Computed properties of Ga6Al2N7P (Cm)

Ga6Al2N7P was modelled from In6Al2N7As (Cm; itself made from InN by substitution) by replacing As by P, then replacing In by Ga.

Method
Structure relaxed by PBE in a DFT program. Relaxed separately: the machine-learned potential PET-OMat-S.

Computing times, on virtual CPUs of a shared Intel Xeon (Granite Rapids) server
Method | k-points | One run
PBE | 9×9×9 | 3.3 min on 8 CPUs
PET-OMat-S | n/a | under 1 s on 1 CPU
One run is the wall time to compute the 16-atom cell from scratch, at fixed geometry with those k-points, plus any analysis of its bands, orbitals and charges, which differs between methods.

The formation energy's elemental references include orthorhombic P.

Structure
data_Ga6Al2N7P
_symmetry_space_group_name_H-M 'Cm'
_symmetry_Int_Tables_number 8
_cell_length_a 22.151
_cell_length_b 3.275
_cell_length_c 5.681
_cell_angle_alpha 90
_cell_angle_beta 104.8
_cell_angle_gamma 90
loop_
_atom_site_label
_atom_site_fract_x
_atom_site_fract_y
_atom_site_fract_z
N1 0.2735 0 0.6
N2 0.9034 0 0.5711
N3 0.7715 0 0.1093
N4 0.5342 0 0.861
N5 0.1595 0 0.8266
N6 0.0379 0 0.3795
N7 0.6564 0 0.3214
Al1 0.2488 0 0.9147
Al2 0.7453 0 0.4113
P1 0.4077 0 0.0736
Ga1 0.3678 0 0.6737
Ga2 0.9999 0 0.6658
Ga3 0.8632 0 0.2263
Ga4 0.5139 0 0.183
Ga5 0.6276 0 0.9551
Ga6 0.1294 0 0.4676

Al has 4 N at 1.90 to 2.00 Å.

Stability
At 0 K, PET-OMat-S finds no imaginary vibration in a supercell of 32 atoms.

Properties
Formation energy (eV/atom): PBE gives −0.538, PET-OMat-S gives −0.609
Volume per atom (Å³): PBE gives 12.45, PET-OMat-S gives 12.43
Bulk modulus (GPa): PET-OMat-S gives 149

It has no band gap in PBE.